Triclinic Au2Tl2I3Br5 from first principles

Au2Tl2I3Br5 was built from AuTlBr4 (C2/m) by replacing 37.5% of the Br by I in an ordered pattern.

Method
Structure relaxed by r2SCAN+rVV10 in our DFT code. Also run on that structure: the hybrid HSE06 (VASP). Relaxed separately: rVV10 (our DFT code).

Computing times, on virtual CPUs of a shared Intel Xeon server
Method | k-points | One run
r2SCAN+rVV10 (our DFT code) | 4×4×4 | 4.9 min on 2 CPUs
rVV10 (our DFT code) | 4×4×4 | 5 min on 1 CPU
r2SCAN (our DFT code) | 4×4×4 | 7.5 min on 4 CPUs
HSE06 (VASP) | 2×2×2 | not given
HISS+SOC (our DFT code) | 2×2×2 | 9.4 min on 4 CPUs
One run is the wall time to compute the 12-atom cell from scratch, at fixed geometry with those k-points, plus any analysis of its bands, orbitals and charges, which differs between methods.

Spin-orbit coupling is left out of the properties listed below, though the crystal holds I and Tl. The formation energy's elemental references include the Br2 molecule and the I2 molecule.

Properties
Property | r2SCAN+rVV10 | HSE06 | rVV10
Band gap (eV) | 0.53 | 1.03 | 0.31
Formation energy (eV/atom) | −0.624 | n/a | −0.627
Volume per atom (Å³) | 34.67 | n/a | 35.51
Bulk modulus (GPa) | n/a | n/a | 17
Harmonic-mean electron mass (m_e) | 0.481 | n/a | 0.484
Harmonic-mean hole mass (m_e) | 1.32 | n/a | n/a

In r2SCAN+rVV10 the gap is indirect; the valence edge is mainly I p, Br p and Tl s; the conduction edge is mainly Br p, I p and Au d.

Stability
At 0 K, r2SCAN+rVV10 finds no imaginary vibration at the zone centre.

Structure
The crystal is triclinic (P1). Its primitive cell in extended XYZ format, in Å:
12
Lattice="6.705 4.1573 0.5692 -4.6195 1.839 -6.8457 -3.7995 2.3099 6.4691" pbc="T T T"
Br -3.249 5.896 -1.607
Br 0.658 6.517 1.942
Br 1.493 2.488 1.926
Br 1.754 2.463 -1.556
Br -2.621 1.667 1.625
I -2.281 1.724 -1.986
I 0.848 6.646 -1.685
I 0.319 3.505 -4.482
Au 3.327 2.106 0.343
Au 2.495 6.208 0.312
Tl -4.58 1.87 -6.753
Tl -0.847 4.127 0.138